Relaxed structures: Mo

One point defect at a time was put into pure Mo: Mo vacancy; N interstitial. The perfect cell has 32 atoms. Its lattice was held, and the atoms relaxed.

A neutral Mo vacancy in Mo (Im-3m), 32-atom cell, relaxed in r2SCAN:
{"group": "Fm-3m", "cell": {"a": 12.606}, "sites": [["Mo", "4b", 0, 0, 0.5], ["Mo", "8c", 0.25, 0.25, 0.25], ["Mo", "24d", 0, 0.25, 0.25], ["Mo", "24e", 0, 0, 0.2475], ["Mo", "32f", 0.1246, 0.1246, 0.1246], ["Mo", "32f", 0.1247, 0.1247, 0.3753]]}

A neutral Mo vacancy in Mo (Im-3m), 32-atom cell, relaxed in r2SCAN+rVV10:
{"group": "Fm-3m", "cell": {"a": 12.578}, "sites": [["Mo", "4b", 0, 0, 0.5], ["Mo", "8c", 0.25, 0.25, 0.25], ["Mo", "24d", 0, 0.25, 0.25], ["Mo", "24e", 0, 0, 0.2475], ["Mo", "32f", 0.1245, 0.1245, 0.1245], ["Mo", "32f", 0.1247, 0.1247, 0.3753]]}

A neutral N interstitial in Mo (Im-3m), 32-atom cell, relaxed in r2SCAN:
{"group": "I4/mmm", "cell": {"a": 8.913, "c": 12.606}, "sites": [["Mo", "4e", 0, 0, 0.1184], ["Mo", "4e", 0, 0, 0.3469], ["Mo", "8g", 0, 0.5, 0.1237], ["Mo", "8i", 0, 0.2528, 0], ["Mo", "8j", 0, 0.2446, 0.5], ["Mo", "16m", 0.2499, 0.2499, 0.3742], ["Mo", "16n", 0, 0.2531, 0.2468], ["N", "2b", 0, 0, 0.5]]}

A neutral N interstitial in Mo (Im-3m), 32-atom cell, relaxed in r2SCAN+rVV10:
{"group": "I4/mmm", "cell": {"a": 8.894, "c": 12.578}, "sites": [["Mo", "4e", 0, 0, 0.1184], ["Mo", "4e", 0, 0, 0.3468], ["Mo", "8g", 0, 0.5, 0.1237], ["Mo", "8i", 0, 0.2528, 0], ["Mo", "8j", 0, 0.2445, 0.5], ["Mo", "16m", 0.2498, 0.2498, 0.3742], ["Mo", "16n", 0, 0.2532, 0.2468], ["N", "2b", 0, 0, 0.5]]}
